Relaxed structures: HfZrCN

In HfZrCN, one Hf atom in 7 was replaced by Na, Mo or Pb. All runs used one cell of 28 atoms, in which the atoms and the lattice relaxed.

Na substituting for Hf in HfZrCN (R3m), 1 in 7, relaxed in PBEsol (VASP):
{"group": "R3", "cell": {"a": 8.6, "c": 15.888}, "sites": [["C", "3a", 0, 0, 0.3563], ["C", "9b", 0.046, 0.2376, 0.0223], ["C", "9b", 0.1338, 0.7173, 0.3587], ["Hf", "9b", 0.0484, 0.2404, 0.2748], ["Hf", "9b", 0.1407, 0.7148, 0.6077], ["N", "3a", 0, 0, 0.8581], ["N", "9b", 0.0503, 0.2516, 0.5219], ["N", "9b", 0.1409, 0.7121, 0.8596], ["Na", "3a", 0, 0, 0.6046], ["Zr", "3a", 0, 0, 0.1067], ["Zr", "9b", 0.0483, 0.2355, 0.7708], ["Zr", "9b", 0.1464, 0.7159, 0.1089]]}

Mo substituting for Hf in HfZrCN (R3m), 1 in 7, relaxed in PBEsol (VASP):
{"group": "R3", "cell": {"a": 8.543, "c": 15.837}, "sites": [["C", "3a", 0, 0, 0.6449], ["C", "9b", 0.0476, 0.8103, 0.3112], ["C", "9b", 0.1421, 0.4283, 0.6448], ["Hf", "9b", 0.0504, 0.8095, 0.0597], ["Hf", "9b", 0.1408, 0.4258, 0.393], ["Mo", "3a", 0, 0, 0.3811], ["N", "3a", 0, 0, 0.1407], ["N", "9b", 0.0469, 0.8093, 0.8073], ["N", "9b", 0.1415, 0.4292, 0.1412], ["Zr", "3a", 0, 0, 0.8944], ["Zr", "9b", 0.0434, 0.8069, 0.5607], ["Zr", "9b", 0.1452, 0.43, 0.895]]}

Pb substituting for Hf in HfZrCN (R3m), 1 in 7, relaxed in PBEsol (VASP):
{"group": "R3", "cell": {"a": 8.673, "c": 15.971}, "sites": [["C", "3a", 0, 0, 0.6429], ["C", "9b", 0.0522, 0.7994, 0.308], ["C", "9b", 0.1429, 0.4289, 0.6444], ["Hf", "9b", 0.0466, 0.8115, 0.0596], ["Hf", "9b", 0.1423, 0.4326, 0.3921], ["N", "3a", 0, 0, 0.1415], ["N", "9b", 0.044, 0.807, 0.8071], ["N", "9b", 0.1195, 0.4014, 0.1459], ["Pb", "3a", 0, 0, 0.391], ["Zr", "3a", 0, 0, 0.8937], ["Zr", "9b", 0.0522, 0.814, 0.5584], ["Zr", "9b", 0.1469, 0.4277, 0.895]]}
